Relaxed structures: Au2BrI

One point defect at a time was put into Au2BrI: I-on-Br antisite; I interstitial. The perfect cell has 32 atoms. Its lattice was held, and the atoms relaxed.

Au2BrI (Cmme), relaxed in r2SCAN+D3(BJ):
{"group": "Cmme", "cell": {"a": 5.944, "b": 6.065, "c": 13.285}, "sites": [["Au", "4c", 0, 0, 0], ["Au", "4f", 0.25, 0.25, 0.5], ["Br", "4g", 0, 0.25, 0.1468], ["I", "4g", 0, 0.25, 0.6634]]}

Au2BrI (Cmme), relaxed in rVV10:
{"group": "Cmme", "cell": {"a": 6.048, "b": 6.158, "c": 13.104}, "sites": [["Au", "4c", 0, 0, 0], ["Au", "4f", 0.25, 0.25, 0.5], ["Br", "4g", 0, 0.25, 0.1526], ["I", "4g", 0, 0.25, 0.6692]]}

A neutral I-on-Br antisite in Au2BrI (Cmme), 32-atom cell, relaxed in r2SCAN+D3(BJ):
{"group": "Fmm2", "cell": {"a": 11.888, "b": 12.13, "c": 26.57}, "sites": [["Au", "8c", 0, 0.1228, 0.6263], ["Au", "8c", 0, 0.1312, 0.1267], ["Au", "8d", 0.1241, 0, 0.3731], ["Au", "8d", 0.1259, 0, 0.8749], ["Au", "16e", 0.1247, 0.2499, 0.3742], ["Au", "16e", 0.2498, 0.1261, 0.6257], ["Br", "4a", 0, 0, 0.5519], ["Br", "8b", 0.25, 0.25, 0.0517], ["Br", "8c", 0, 0.2444, 0.701], ["Br", "8d", 0.2493, 0, 0.1987], ["I", "4a", 0, 0, 0.0499], ["I", "4a", 0, 0, 0.2912], ["I", "4a", 0, 0, 0.7937], ["I", "8b", 0.25, 0.25, 0.2928], ["I", "8c", 0, 0.2489, 0.456], ["I", "8d", 0.2463, 0, 0.4556]]}

A neutral I-on-Br antisite in Au2BrI (Cmme), 32-atom cell, relaxed in rVV10:
{"group": "Fmm2", "cell": {"a": 12.096, "b": 12.317, "c": 26.207}, "sites": [["Au", "8c", 0, 0.1229, 0.6262], ["Au", "8c", 0, 0.1308, 0.127], ["Au", "8d", 0.124, 0, 0.3728], ["Au", "8d", 0.126, 0, 0.8752], ["Au", "16e", 0.1247, 0.25, 0.3742], ["Au", "16e", 0.2497, 0.126, 0.6256], ["Br", "4a", 0, 0, 0.5489], ["Br", "8b", 0.25, 0.25, 0.0486], ["Br", "8c", 0, 0.2443, 0.704], ["Br", "8d", 0.2499, 0, 0.2015], ["I", "4a", 0, 0, 0.0473], ["I", "4a", 0, 0, 0.288], ["I", "4a", 0, 0, 0.7912], ["I", "8b", 0.25, 0.25, 0.2899], ["I", "8c", 0, 0.2484, 0.4589], ["I", "8d", 0.2453, 0, 0.4584]]}

A neutral I interstitial in Au2BrI (Cmme), 32-atom cell, relaxed in r2SCAN+D3(BJ):
33
Lattice="5.9438 6.0649 0 -5.9438 6.0649 0 5.9438 0 13.2851" pbc="T T T"
Au 2.929 6.008 0.099
Au 2.929 9.129 0.099
Au 2.985 3 0.167
Au -0.063 3.315 0.162
Au -2.959 6.073 0.167
Au -0.063 11.823 0.162
Au -0.004 6.115 0.375
Au -0.004 9.023 0.375
Br -0.215 1.504 1.917
Br -3.135 4.546 2.097
Br 2.809 4.527 2.097
Br -0.064 7.569 2.372
I 2.576 1.504 4.202
I 2.943 7.569 4.383
I -0.188 4.535 4.484
I 5.756 4.538 4.484
Au 4.191 1.504 6.246
Au 1.288 7.569 6.394
Au 7.248 7.569 6.503
Au 1.324 4.541 6.625
Au 7.267 4.532 6.625
Au 4.244 4.552 6.625
Au 4.336 7.569 6.592
Au 4.244 10.585 6.625
I -0.352 7.569 8.418
I 5.863 7.569 8.729
I 2.781 4.667 8.813
I 2.781 10.471 8.813
I 8.693 7.569 11.321
Br 6.302 1.504 11.456
Br 5.938 4.915 11.483
Br 5.938 10.223 11.483
Br 3.604 7.569 11.578

A neutral I interstitial in Au2BrI (Cmme), 32-atom cell, relaxed in rVV10:
33
Lattice="6.048 6.1583 0 -6.048 6.1583 0 6.048 0 13.1037" pbc="T T T"
Au 2.988 6.112 0.082
Au 2.988 9.259 0.082
Au 3.021 3.048 0.161
Au -0.066 3.394 0.208
Au -3.027 6.165 0.161
Au -0.066 11.977 0.208
Au -0.007 6.218 0.352
Au -0.007 9.153 0.352
Br -0.26 1.527 1.999
Br -3.193 4.6 2.132
Br 2.855 4.612 2.132
Br -0.079 7.685 2.403
I 2.62 1.527 4.053
I 2.99 7.685 4.259
I -0.185 4.588 4.357
I 5.863 4.625 4.357
Au 4.273 1.527 6.125
Au 1.306 7.685 6.306
Au 7.381 7.685 6.4
Au 1.351 4.606 6.547
Au 4.327 4.624 6.546
Au 7.399 4.606 6.547
Au 4.412 7.685 6.508
Au 4.327 10.747 6.546
I -0.377 7.685 8.357
I 5.981 7.685 8.673
I 2.839 4.753 8.779
I 2.839 10.618 8.779
I 8.883 7.685 11.064
Br 6.04 5 11.229
Br 6.04 10.37 11.229
Br 3.65 7.685 11.335
Br 6.424 1.527 11.358
